Relaxed structures: Ba2Bi3

Biaxial strain was applied to Ba2Bi3 in the (001) plane. Positive strain is tensile. The atoms and the rest of the lattice relaxed, so that the only stress is the imposed one.

Ba2Bi3 (Immm), relaxed in r2SCAN:
{"group": "Immm", "cell": {"a": 4.809, "b": 7.981, "c": 10.254}, "sites": [["Ba", "4i", 0, 0, 0.2757], ["Bi", "2b", 0, 0.5, 0.5], ["Bi", "4g", 0, 0.2961, 0]]}

Ba2Bi3 (Immm), relaxed in r2SCAN+D3(BJ):
{"group": "Immm", "cell": {"a": 4.783, "b": 7.92, "c": 10.173}, "sites": [["Ba", "4i", 0, 0, 0.2762], ["Bi", "2b", 0, 0.5, 0.5], ["Bi", "4g", 0, 0.2958, 0]]}

Ba2Bi3 (Immm), relaxed in HSE06:
{"group": "Immm", "cell": {"a": 4.83, "b": 7.866, "c": 10.251}, "sites": [["Ba", "4i", 0, 0, 0.2766], ["Bi", "2b", 0, 0.5, 0.5], ["Bi", "4g", 0, 0.2952, 0]]}

Ba2Bi3 (Immm), -2% biaxial strain in the (001) plane, relaxed in r2SCAN:
{"group": "Immm", "cell": {"a": 4.713, "b": 7.822, "c": 10.349}, "sites": [["Ba", "4i", 0, 0, 0.2754], ["Bi", "2b", 0, 0.5, 0.5], ["Bi", "4g", 0, 0.2963, 0]]}

Ba2Bi3 (Immm), -2% biaxial strain in the (001) plane, relaxed in PBEsol:
{"group": "Immm", "cell": {"a": 4.671, "b": 7.659, "c": 10.188}, "sites": [["Ba", "4i", 0, 0, 0.2769], ["Bi", "2b", 0, 0.5, 0.5], ["Bi", "4g", 0, 0.2948, 0]]}

Ba2Bi3 (Immm), -2% biaxial strain in the (001) plane, relaxed in r2SCAN+D3(BJ):
{"group": "Immm", "cell": {"a": 4.687, "b": 7.762, "c": 10.271}, "sites": [["Ba", "4i", 0, 0, 0.2758], ["Bi", "2b", 0, 0.5, 0.5], ["Bi", "4g", 0, 0.296, 0]]}

Ba2Bi3 (Immm), -2% biaxial strain in the (001) plane, relaxed in HSE06:
{"group": "Immm", "cell": {"a": 4.734, "b": 7.71, "c": 10.336}, "sites": [["Ba", "4i", 0, 0, 0.2765], ["Bi", "2b", 0, 0.5, 0.5], ["Bi", "4g", 0, 0.2952, 0]]}

Ba2Bi3 (Immm), -1% biaxial strain in the (001) plane, relaxed in r2SCAN:
{"group": "Immm", "cell": {"a": 4.761, "b": 7.901, "c": 10.301}, "sites": [["Ba", "4i", 0, 0, 0.2756], ["Bi", "2b", 0, 0.5, 0.5], ["Bi", "4g", 0, 0.2962, 0]]}

Ba2Bi3 (Immm), -1% biaxial strain in the (001) plane, relaxed in PBEsol:
{"group": "Immm", "cell": {"a": 4.719, "b": 7.737, "c": 10.132}, "sites": [["Ba", "4i", 0, 0, 0.2773], ["Bi", "2b", 0, 0.5, 0.5], ["Bi", "4g", 0, 0.2947, 0]]}

Ba2Bi3 (Immm), -1% biaxial strain in the (001) plane, relaxed in r2SCAN+D3(BJ):
{"group": "Immm", "cell": {"a": 4.735, "b": 7.842, "c": 10.221}, "sites": [["Ba", "4i", 0, 0, 0.276], ["Bi", "2b", 0, 0.5, 0.5], ["Bi", "4g", 0, 0.2959, 0]]}

Ba2Bi3 (Immm), -1% biaxial strain in the (001) plane, relaxed in HSE06:
{"group": "Immm", "cell": {"a": 4.782, "b": 7.788, "c": 10.293}, "sites": [["Ba", "4i", 0, 0, 0.2766], ["Bi", "2b", 0, 0.5, 0.5], ["Bi", "4g", 0, 0.2952, 0]]}

Ba2Bi3 (Immm), +1% biaxial strain in the (001) plane, relaxed in r2SCAN:
{"group": "Immm", "cell": {"a": 4.857, "b": 8.061, "c": 10.208}, "sites": [["Ba", "4i", 0, 0, 0.2758], ["Bi", "2b", 0, 0.5, 0.5], ["Bi", "4g", 0, 0.296, 0]]}

Ba2Bi3 (Immm), +1% biaxial strain in the (001) plane, relaxed in PBEsol:
{"group": "Immm", "cell": {"a": 4.814, "b": 7.893, "c": 10.027}, "sites": [["Ba", "4i", 0, 0, 0.2778], ["Bi", "2b", 0, 0.5, 0.5], ["Bi", "4g", 0, 0.2944, 0]]}

Ba2Bi3 (Immm), +1% biaxial strain in the (001) plane, relaxed in r2SCAN+D3(BJ):
{"group": "Immm", "cell": {"a": 4.831, "b": 8.0, "c": 10.125}, "sites": [["Ba", "4i", 0, 0, 0.2764], ["Bi", "2b", 0, 0.5, 0.5], ["Bi", "4g", 0, 0.2957, 0]]}

Ba2Bi3 (Immm), +1% biaxial strain in the (001) plane, relaxed in HSE06:
{"group": "Immm", "cell": {"a": 4.879, "b": 7.946, "c": 10.209}, "sites": [["Ba", "4i", 0, 0, 0.2766], ["Bi", "2b", 0, 0.5, 0.5], ["Bi", "4g", 0, 0.2953, 0]]}

Ba2Bi3 (Immm), +2% biaxial strain in the (001) plane, relaxed in r2SCAN:
{"group": "Immm", "cell": {"a": 4.905, "b": 8.141, "c": 10.162}, "sites": [["Ba", "4i", 0, 0, 0.2759], ["Bi", "2b", 0, 0.5, 0.5], ["Bi", "4g", 0, 0.296, 0]]}

Ba2Bi3 (Immm), +2% biaxial strain in the (001) plane, relaxed in PBEsol:
{"group": "Immm", "cell": {"a": 4.862, "b": 7.971, "c": 9.976}, "sites": [["Ba", "4i", 0, 0, 0.278], ["Bi", "2b", 0, 0.5, 0.5], ["Bi", "4g", 0, 0.2944, 0]]}

Ba2Bi3 (Immm), +2% biaxial strain in the (001) plane, relaxed in r2SCAN+D3(BJ):
{"group": "Immm", "cell": {"a": 4.879, "b": 8.079, "c": 10.078}, "sites": [["Ba", "4i", 0, 0, 0.2765], ["Bi", "2b", 0, 0.5, 0.5], ["Bi", "4g", 0, 0.2957, 0]]}

Ba2Bi3 (Immm), +2% biaxial strain in the (001) plane, relaxed in HSE06:
{"group": "Immm", "cell": {"a": 4.927, "b": 8.024, "c": 10.168}, "sites": [["Ba", "4i", 0, 0, 0.2765], ["Bi", "2b", 0, 0.5, 0.5], ["Bi", "4g", 0, 0.2954, 0]]}

Ba2Bi3 (Immm), +2% biaxial strain in the (001) plane, other dimensions held, relaxed in r2SCAN:
{"group": "Immm", "cell": {"a": 4.905, "b": 8.141, "c": 10.254}, "sites": [["Ba", "4i", 0, 0, 0.2755], ["Bi", "2b", 0, 0.5, 0.5], ["Bi", "4g", 0, 0.2962, 0]]}

Ba2Bi3 (Immm), +2% biaxial strain in the (001) plane, other dimensions held, relaxed in PBEsol:
{"group": "Immm", "cell": {"a": 4.862, "b": 7.971, "c": 10.079}, "sites": [["Ba", "4i", 0, 0, 0.2776], ["Bi", "2b", 0, 0.5, 0.5], ["Bi", "4g", 0, 0.2945, 0]]}

Ba2Bi3 (Immm), +2% biaxial strain in the (001) plane, other dimensions held, relaxed in r2SCAN+D3(BJ):
{"group": "Immm", "cell": {"a": 4.879, "b": 8.079, "c": 10.173}, "sites": [["Ba", "4i", 0, 0, 0.2761], ["Bi", "2b", 0, 0.5, 0.5], ["Bi", "4g", 0, 0.2959, 0]]}

Ba2Bi3 (Immm), +2% biaxial strain in the (001) plane, other dimensions held, relaxed in HSE06:
{"group": "Immm", "cell": {"a": 4.927, "b": 8.024, "c": 10.251}, "sites": [["Ba", "4i", 0, 0, 0.2762], ["Bi", "2b", 0, 0.5, 0.5], ["Bi", "4g", 0, 0.2955, 0]]}
